Relaxed structures: Fe3Co2Pt

Shear strain was applied to Fe3Co2Pt between [11-20] and [0001]. The strain is the decrease of the right angle between them, in hundredths of a radian. Indices refer to the conventional cell of the ordered crystal (P-3m1). Only the atoms relaxed in the strained cells.

Fe3Co2Pt (P-3m1), +1.12% shear strain between [11-20] and [0001], spin-polarized, relaxed in PBEsol (VASP):
{"group": "P-1", "cell": {"a": 4.044, "b": 4.044, "c": 5.036, "alpha": 90.32, "beta": 90.32, "gamma": 120.0}, "sites": [["Co", "2i", 0.3311, 0.6645, 0.1837], ["Fe", "1a", 0, 0, 0], ["Fe", "2i", 0.3351, 0.6685, 0.708], ["Pt", "1b", 0, 0, 0.5]]}

Fe3Co2Pt (P-3m1), +2.25% shear strain between [11-20] and [0001], spin-polarized, relaxed in PBEsol (VASP):
{"group": "P-1", "cell": {"a": 4.044, "b": 4.044, "c": 5.036, "alpha": 90.64, "beta": 90.64, "gamma": 120.0}, "sites": [["Co", "2i", 0.3287, 0.6621, 0.1844], ["Fe", "1a", 0, 0, 0], ["Fe", "2i", 0.3371, 0.6705, 0.7086], ["Pt", "1b", 0, 0, 0.5]]}

Fe3Co2Pt (P-3m1), +3.38% shear strain between [11-20] and [0001], spin-polarized, relaxed in PBEsol (VASP):
{"group": "P-1", "cell": {"a": 4.044, "b": 4.044, "c": 5.037, "alpha": 90.97, "beta": 90.97, "gamma": 119.99}, "sites": [["Co", "2i", 0.3263, 0.6596, 0.1854], ["Fe", "1a", 0, 0, 0], ["Fe", "2i", 0.3391, 0.6726, 0.7096], ["Pt", "1b", 0, 0, 0.5]]}
